Relaxed structures: BaLaPt4

In BaLaPt4, every La atom was replaced by Y, Nd or Sm. Each began in the structure of BaLaPt4, and the atoms and the lattice relaxed within its symmetry.

BaLaPt4 (F-43m), relaxed in PBEsol (VASP):
{"group": "F-43m", "cell": {"a": 7.809}, "sites": [["Ba", "4a", 0, 0, 0], ["La", "4c", 0.25, 0.25, 0.25], ["Pt", "16e", 0.1248, 0.1248, 0.6248]]}

BaLaPt4 (F-43m), relaxed in WC (Quantum ESPRESSO):
{"group": "F-43m", "cell": {"a": 7.834}, "sites": [["Ba", "4a", 0, 0, 0], ["La", "4c", 0.25, 0.25, 0.25], ["Pt", "16e", 0.1248, 0.1248, 0.6248]]}

BaLaPt4 (F-43m), relaxed in optPBE-vdW (VASP):
{"group": "F-43m", "cell": {"a": 7.978}, "sites": [["Ba", "4a", 0, 0, 0], ["La", "4c", 0.25, 0.25, 0.25], ["Pt", "16e", 0.1248, 0.1248, 0.6248]]}

BaYPt4 (F-43m), relaxed in WC (Quantum ESPRESSO):
{"group": "F-43m", "cell": {"a": 7.76}, "sites": [["Ba", "4a", 0, 0, 0], ["Pt", "16e", 0.1246, 0.1246, 0.6246], ["Y", "4c", 0.25, 0.25, 0.25]]}

BaYPt4 (F-43m), relaxed in optPBE-vdW (VASP):
{"group": "F-43m", "cell": {"a": 7.894}, "sites": [["Ba", "4a", 0, 0, 0], ["Pt", "16e", 0.1245, 0.1245, 0.6245], ["Y", "4c", 0.25, 0.25, 0.25]]}

BaNdPt4 (F-43m), spin-polarized, relaxed in optPBE-vdW (VASP):
{"group": "F-43m", "cell": {"a": 7.957}, "sites": [["Ba", "4a", 0, 0, 0], ["Nd", "4c", 0.25, 0.25, 0.25], ["Pt", "16e", 0.1245, 0.1245, 0.6245]]}

BaNdPt4 (F-43m), spin-polarized, relaxed in r2SCAN (VASP):
{"group": "F-43m", "cell": {"a": 7.862}, "sites": [["Ba", "4a", 0, 0, 0], ["Nd", "4c", 0.25, 0.25, 0.25], ["Pt", "16e", 0.1245, 0.1245, 0.6245]]}

BaSmPt4 (F-43m), spin-polarized, relaxed in PBEsol (VASP):
{"group": "F-43m", "cell": {"a": 7.777}, "sites": [["Ba", "4a", 0, 0, 0], ["Pt", "16e", 0.1246, 0.1246, 0.6246], ["Sm", "4c", 0.25, 0.25, 0.25]]}

BaSmPt4 (F-43m), spin-polarized, relaxed in optPBE-vdW (VASP):
{"group": "F-43m", "cell": {"a": 7.952}, "sites": [["Ba", "4a", 0, 0, 0], ["Pt", "16e", 0.1245, 0.1245, 0.6245], ["Sm", "4c", 0.25, 0.25, 0.25]]}

BaSmPt4 (F-43m), spin-polarized, relaxed in r2SCAN (VASP):
{"group": "F-43m", "cell": {"a": 7.871}, "sites": [["Ba", "4a", 0, 0, 0], ["Pt", "16e", 0.1247, 0.1247, 0.6247], ["Sm", "4c", 0.25, 0.25, 0.25]]}
